Relaxed structures: PtNi3Ge2Si2

In PtNi3Ge2Si2 at 3 GPa, every Pt atom was replaced by Pd or Ir. Each began in the structure of PtNi3Ge2Si2, and the atoms and the lattice relaxed at 3 GPa within its symmetry.

PtNi3Ge2Si2 (Pm), at 3 GPa, relaxed in LDA (SIESTA):
{"group": "Pm", "cell": {"a": 5.268, "b": 3.419, "c": 5.692, "beta": 90.46}, "sites": [["Ge", "1a", 0.1642, 0, 0.4217], ["Ge", "1b", 0.3101, 0.5, 0.8997], ["Ni", "1a", 0.5189, 0, 0.6933], ["Ni", "1a", 0.9994, 0, 0.8117], ["Ni", "1b", 0.9875, 0.5, 0.1792], ["Pt", "1b", 0.5072, 0.5, 0.3141], ["Si", "1a", 0.6918, 0, 0.0738], ["Si", "1b", 0.8208, 0.5, 0.6064]]}

PdNi3Ge2Si2 (Pm), at 3 GPa, relaxed in PBE (VASP):
{"group": "Pm", "cell": {"a": 5.424, "b": 3.393, "c": 5.845, "beta": 90.52}, "sites": [["Ge", "1a", 0.1686, 0, 0.4266], ["Ge", "1b", 0.3088, 0.5, 0.9073], ["Ni", "1a", 0.5195, 0, 0.6945], ["Ni", "1a", 0.9969, 0, 0.8106], ["Ni", "1b", 0.9854, 0.5, 0.1821], ["Pd", "1b", 0.5059, 0.5, 0.3128], ["Si", "1a", 0.695, 0, 0.0699], ["Si", "1b", 0.8198, 0.5, 0.5963]]}

PdNi3Ge2Si2 (Pm), at 3 GPa, relaxed in LDA (SIESTA):
{"group": "Pm", "cell": {"a": 5.333, "b": 3.337, "c": 5.713, "beta": 90.52}, "sites": [["Ge", "1a", 0.1672, 0, 0.425], ["Ge", "1b", 0.31, 0.5, 0.9059], ["Ni", "1a", 0.5208, 0, 0.6932], ["Ni", "1a", 0.9987, 0, 0.8125], ["Ni", "1b", 0.9841, 0.5, 0.1801], ["Pd", "1b", 0.5043, 0.5, 0.3149], ["Si", "1a", 0.6935, 0, 0.0707], ["Si", "1b", 0.8214, 0.5, 0.5979]]}

IrNi3Ge2Si2 (Pm), at 3 GPa, relaxed in PBE (VASP):
{"group": "Pm", "cell": {"a": 5.359, "b": 3.395, "c": 5.883, "beta": 90.26}, "sites": [["Ge", "1a", 0.1772, 0, 0.4247], ["Ge", "1b", 0.3123, 0.5, 0.9114], ["Ir", "1b", 0.5076, 0.5, 0.3094], ["Ni", "1a", 0.5166, 0, 0.6948], ["Ni", "1a", 0.9943, 0, 0.8076], ["Ni", "1b", 0.989, 0.5, 0.1855], ["Si", "1a", 0.6879, 0, 0.0733], ["Si", "1b", 0.8151, 0.5, 0.5933]]}

IrNi3Ge2Si2 (Pm), at 3 GPa, relaxed in LDA (SIESTA):
{"group": "Pm", "cell": {"a": 5.274, "b": 3.341, "c": 5.762, "beta": 90.34}, "sites": [["Ge", "1a", 0.1732, 0, 0.4237], ["Ge", "1b", 0.3132, 0.5, 0.909], ["Ir", "1b", 0.5066, 0.5, 0.312], ["Ni", "1a", 0.5177, 0, 0.6934], ["Ni", "1a", 0.9967, 0, 0.8098], ["Ni", "1b", 0.9877, 0.5, 0.1829], ["Si", "1a", 0.6878, 0, 0.0729], ["Si", "1b", 0.817, 0.5, 0.5964]]}
